Computed properties of Ga4Al2PAs5 (P3m1)

The starting structure is that of GaAs (P6_3mc), with 1/6 of the As replaced by P and 1/3 of the Ga replaced by Al in one ordered arrangement.

The geometry is from PBEsol (VASP, 520 eV cutoff) under symmetry constraints. Single-point runs followed with the hybrid PBE0 (VASP). Values from the machine-learned potential MACE-MPA-0 follow a separate relaxation.

Computing times, on virtual CPUs of a shared server
Method | k-points | One run
PBEsol (VASP) | 7×7×1 | not given
SCAN (GPAW) | 7×7×1 | 2.3 min on 4 CPUs
PBE0 (VASP) | 4×4×1 | not given
MACE-MPA-0 | n/a | under 1 s on 1 CPU
One run is the wall time to compute the 12-atom cell from scratch, at fixed geometry with those k-points, plus any analysis of its bands, orbitals and charges, which differs between methods.

The formation energy's elemental references include orthorhombic P.

Property | PBEsol | PBE0 | MACE-MPA-0
Band gap (eV) | 0.74 | 2.32 | n/a
Formation energy (eV/atom) | −0.350 | n/a | −0.409
Volume per atom (Å³) | 22.33 | n/a | 23.16
Bulk modulus (GPa) | n/a | n/a | 76

In PBEsol the gap is direct; the valence edge is mainly As p.

At 0 K, MACE-MPA-0 finds no imaginary vibration in a supercell of 48 atoms.

data_Ga4Al2PAs5
_symmetry_space_group_name_H-M 'P3m1'
_symmetry_Int_Tables_number 156
_cell_length_a 3.97
_cell_length_b 3.97
_cell_length_c 19.637
_cell_angle_alpha 90
_cell_angle_beta 90
_cell_angle_gamma 120
loop_
_atom_site_label
_atom_site_fract_x
_atom_site_fract_y
_atom_site_fract_z
Al1 0.3333 0.6667 0.8314
Al2 0.6667 0.3333 0.3359
P1 0.6667 0.3333 0.5417
Ga1 0.6667 0.3333 0.6624
Ga2 0.3333 0.6667 0.504
Ga3 0.6667 0.3333 0.9992
Ga4 0.3333 0.6667 0.1671
As1 0.6667 0.3333 0.8741
As2 0.3333 0.6667 0.7057
As3 0.3333 0.6667 0.3786
As4 0.6667 0.3333 0.2101
As5 0.3333 0.6667 0.0419